Relaxed structures: Ru2CoPdSi8

Hydrostatic pressure was applied to Ru2CoPdSi8. The atoms and the lattice relaxed at each pressure.

Ru2CoPdSi8 (R3m), at 3 GPa, relaxed in PBEsol (VASP):
{"group": "R3m", "cell": {"a": 3.762, "c": 41.553}, "sites": [["Co", "3a", 0, 0, 0.2499], ["Pd", "3a", 0, 0, 0.5027], ["Ru", "3a", 0, 0, 0.7501], ["Ru", "3a", 0, 0, 0.9972], ["Si", "3a", 0, 0, 0.0564], ["Si", "3a", 0, 0, 0.1964], ["Si", "3a", 0, 0, 0.3045], ["Si", "3a", 0, 0, 0.4413], ["Si", "3a", 0, 0, 0.5652], ["Si", "3a", 0, 0, 0.6909], ["Si", "3a", 0, 0, 0.8082], ["Si", "3a", 0, 0, 0.9373]]}

Ru2CoPdSi8 (R3m), at 6 GPa, relaxed in PBEsol (VASP):
{"group": "R3m", "cell": {"a": 3.739, "c": 41.415}, "sites": [["Co", "3a", 0, 0, 0.7502], ["Pd", "3a", 0, 0, 0.4973], ["Ru", "3a", 0, 0, 0.0028], ["Ru", "3a", 0, 0, 0.2499], ["Si", "3a", 0, 0, 0.0627], ["Si", "3a", 0, 0, 0.1918], ["Si", "3a", 0, 0, 0.3091], ["Si", "3a", 0, 0, 0.435], ["Si", "3a", 0, 0, 0.5585], ["Si", "3a", 0, 0, 0.6957], ["Si", "3a", 0, 0, 0.8036], ["Si", "3a", 0, 0, 0.9437]]}

Ru2CoPdSi8 (R3m), at 9 GPa, relaxed in PBEsol (VASP):
{"group": "R3m", "cell": {"a": 3.719, "c": 41.243}, "sites": [["Co", "3a", 0, 0, 0.7502], ["Pd", "3a", 0, 0, 0.4972], ["Ru", "3a", 0, 0, 0.0028], ["Ru", "3a", 0, 0, 0.2499], ["Si", "3a", 0, 0, 0.0628], ["Si", "3a", 0, 0, 0.1917], ["Si", "3a", 0, 0, 0.309], ["Si", "3a", 0, 0, 0.435], ["Si", "3a", 0, 0, 0.5583], ["Si", "3a", 0, 0, 0.6957], ["Si", "3a", 0, 0, 0.8036], ["Si", "3a", 0, 0, 0.9437]]}
